Tetragonal Mg2Au3Bi from first principles

The starting structure is a calculated one from the Alexandria database (agm005784669).

How was it computed?
We optimised the atoms and lattice with plane-wave r2SCAN in our DFT code, keeping the symmetry. For comparison we relaxed it with PBEsol (our DFT code) and the machine-learned potential PET-OMat-S.

Computing times, on virtual CPUs of a shared AMD EPYC server
Method | k-points | One run
r2SCAN (our DFT code) | 10×10×3 | 30 s on 1 CPU
r2SCAN (VASP) | 10×10×3 | not given
PBEsol (our DFT code) | 10×10×3 | 20 s on 1 CPU
MS1 (VASP) | 10×10×3 | not given
r2SCAN+SOC (our DFT code) | 10×10×3 | 59 s on 1 CPU
HSE12s (our DFT code) | 10×10×3 | 72 s on 4 CPUs
HSE06 (our DFT code) | 10×10×3 | 48 s on 4 CPUs
PET-OMat-S | n/a | under 1 s on 1 CPU
One run is the wall time to compute the 6-atom cell from scratch, at fixed geometry with those k-points, plus any analysis of its bands, orbitals and charges, which differs between methods.

The density of states is a broadened average over interpolated bands, and can be 20% or more from the value at the Fermi level itself.

Where are the atoms?
The crystal is tetragonal (P4/mmm). Its primitive cell in fractional coordinates:
a, b, c = 3.333, 3.333, 10.668 Å; α, β, γ = 90°, 90°, 90°
Mg 0 0 0.1509
Mg 0 0 0.8491
Au 0.5 0.5 0
Au 0.5 0.5 0.2896
Au 0.5 0.5 0.7104
Bi 0 0 0.5

What is known of its stability?
At 0 K, PBEsol finds no imaginary vibration at the zone centre.

What does the calculation predict?
Formation energy (eV/atom): r2SCAN gives −0.361, PBEsol gives −0.383, PET-OMat-S gives −0.414
Volume per atom (Å³): r2SCAN gives 19.75, PBEsol gives 19.30, PET-OMat-S gives 20.20
Bulk modulus (GPa): PBEsol gives 91, PET-OMat-S gives 79
Density of states at E_F (states/eV per atom): r2SCAN gives 0.34, PBEsol gives 0.37
Highest phonon at Γ (cm⁻¹): PBEsol gives 257, PET-OMat-S gives 247

It has no band gap in r2SCAN. It has none in HSE12s or HSE06 either.